Relaxed structures: Al4P2AsSb

Biaxial strain was applied to Al4P2AsSb in the (010) plane. Positive strain is tensile. Indices refer to the conventional cell of the ordered crystal (Pmm2). On the tetragonal axes of the simpler crystal in which As and Sb aren't told apart, (010) is of the type {100}. The atoms and the rest of the lattice relaxed, so that the only stress is the imposed one.

Al4P2AsSb (Pmm2), relaxed in PBE+D3(BJ) (GPAW):
{"group": "Pmm2", "cell": {"a": 4.014, "b": 8.038, "c": 5.668}, "sites": [["Al", "1a", 0, 0, 0.7497], ["Al", "1b", 0, 0.5, 0.7117], ["Al", "2h", 0.5, 0.2359, 0.2687], ["As", "1c", 0.5, 0, 0.9992], ["P", "2g", 0, 0.2412, 0.5004], ["Sb", "1d", 0.5, 0.5, 0.0013]]}

Al4P2AsSb (Pmm2), relaxed in LDA (CP2K):
{"group": "Pmm2", "cell": {"a": 3.992, "b": 7.99, "c": 5.634}, "sites": [["Al", "1a", 0, 0, 0.7502], ["Al", "1b", 0, 0.5, 0.7136], ["Al", "2h", 0.5, 0.236, 0.2676], ["As", "1c", 0.5, 0, 0.9993], ["P", "2g", 0, 0.2415, 0.5003], ["Sb", "1d", 0.5, 0.5, 0.001]]}

Al4P2AsSb (Pmm2), -1% biaxial strain in the (010) plane, relaxed in PBEsol (VASP):
{"group": "Pmm2", "cell": {"a": 3.985, "b": 8.115, "c": 5.625}, "sites": [["Al", "1a", 0, 0, 0.7488], ["Al", "1b", 0, 0.5, 0.7091], ["Al", "2h", 0.5, 0.2354, 0.2676], ["As", "1c", 0.5, 0, 0.0003], ["P", "2g", 0, 0.2411, 0.5017], ["Sb", "1d", 0.5, 0.5, 0.003]]}

Al4P2AsSb (Pmm2), -1% biaxial strain in the (010) plane, relaxed in r2SCAN (VASP):
{"group": "Pmm2", "cell": {"a": 3.987, "b": 8.111, "c": 5.635}, "sites": [["Al", "1a", 0, 0, 0.7494], ["Al", "1b", 0, 0.5, 0.7099], ["Al", "2h", 0.5, 0.2353, 0.2673], ["As", "1c", 0.5, 0, 0.0004], ["P", "2g", 0, 0.2411, 0.5015], ["Sb", "1d", 0.5, 0.5, 0.0026]]}

Al4P2AsSb (Pmm2), -2% biaxial strain in the (010) plane, relaxed in PBEsol (VASP):
{"group": "Pmm2", "cell": {"a": 3.944, "b": 8.175, "c": 5.568}, "sites": [["Al", "1a", 0, 0, 0.7473], ["Al", "1b", 0, 0.5, 0.7069], ["Al", "2h", 0.5, 0.2355, 0.2664], ["As", "1c", 0.5, 0, 0.0016], ["P", "2g", 0, 0.2412, 0.5033], ["Sb", "1d", 0.5, 0.5, 0.0048]]}

Al4P2AsSb (Pmm2), -2% biaxial strain in the (010) plane, relaxed in r2SCAN (VASP):
{"group": "Pmm2", "cell": {"a": 3.947, "b": 8.165, "c": 5.578}, "sites": [["Al", "1a", 0, 0, 0.748], ["Al", "1b", 0, 0.5, 0.7079], ["Al", "2h", 0.5, 0.2353, 0.2663], ["As", "1c", 0.5, 0, 0.0016], ["P", "2g", 0, 0.2412, 0.5028], ["Sb", "1d", 0.5, 0.5, 0.0043]]}

Al4P2AsSb (Pmm2), -3% biaxial strain in the (010) plane, relaxed in PBEsol (VASP):
{"group": "Pmm2", "cell": {"a": 3.904, "b": 8.24, "c": 5.511}, "sites": [["Al", "1a", 0, 0, 0.7455], ["Al", "1b", 0, 0.5, 0.7042], ["Al", "2h", 0.5, 0.2354, 0.265], ["As", "1c", 0.5, 0, 0.003], ["P", "2g", 0, 0.2414, 0.5051], ["Sb", "1d", 0.5, 0.5, 0.0069]]}

Al4P2AsSb (Pmm2), -3% biaxial strain in the (010) plane, relaxed in PBE+D3(BJ) (GPAW):
{"group": "Pmm2", "cell": {"a": 3.896, "b": 8.212, "c": 5.497}, "sites": [["Al", "1a", 0, 0, 0.745], ["Al", "1b", 0, 0.5, 0.7052], ["Al", "2h", 0.5, 0.236, 0.265], ["As", "1c", 0.5, 0, 0.003], ["P", "2g", 0, 0.2416, 0.5051], ["Sb", "1d", 0.5, 0.5, 0.0066]]}

Al4P2AsSb (Pmm2), -3% biaxial strain in the (010) plane, relaxed in r2SCAN (VASP):
{"group": "Pmm2", "cell": {"a": 3.907, "b": 8.223, "c": 5.521}, "sites": [["Al", "1a", 0, 0, 0.7465], ["Al", "1b", 0, 0.5, 0.7057], ["Al", "2h", 0.5, 0.2353, 0.265], ["As", "1c", 0.5, 0, 0.0029], ["P", "2g", 0, 0.2413, 0.5044], ["Sb", "1d", 0.5, 0.5, 0.0061]]}

Al4P2AsSb (Pmm2), -3% biaxial strain in the (010) plane, relaxed in LDA (CP2K):
{"group": "Pmm2", "cell": {"a": 3.87, "b": 8.156, "c": 5.467}, "sites": [["Al", "1a", 0, 0, 0.7459], ["Al", "1b", 0, 0.5, 0.7073], ["Al", "2h", 0.5, 0.2361, 0.2641], ["As", "1c", 0.5, 0, 0.003], ["P", "2g", 0, 0.2418, 0.5047], ["Sb", "1d", 0.5, 0.5, 0.0062]]}

Al4P2AsSb (Pmm2), -3% biaxial strain in the (010) plane, other dimensions held, relaxed in PBEsol (VASP):
{"group": "Pmm2", "cell": {"a": 3.904, "b": 8.06, "c": 5.511}, "sites": [["Al", "1a", 0, 0, 0.7477], ["Al", "1b", 0, 0.5, 0.7059], ["Al", "2h", 0.5, 0.2353, 0.2669], ["As", "1c", 0.5, 0, 0.0011], ["P", "2g", 0, 0.241, 0.5033], ["Sb", "1d", 0.5, 0.5, 0.0048]]}

Al4P2AsSb (Pmm2), -3% biaxial strain in the (010) plane, other dimensions held, relaxed in r2SCAN (VASP):
{"group": "Pmm2", "cell": {"a": 3.907, "b": 8.062, "c": 5.521}, "sites": [["Al", "1a", 0, 0, 0.7483], ["Al", "1b", 0, 0.5, 0.7068], ["Al", "2h", 0.5, 0.2351, 0.2666], ["As", "1c", 0.5, 0, 0.0012], ["P", "2g", 0, 0.241, 0.503], ["Sb", "1d", 0.5, 0.5, 0.0045]]}
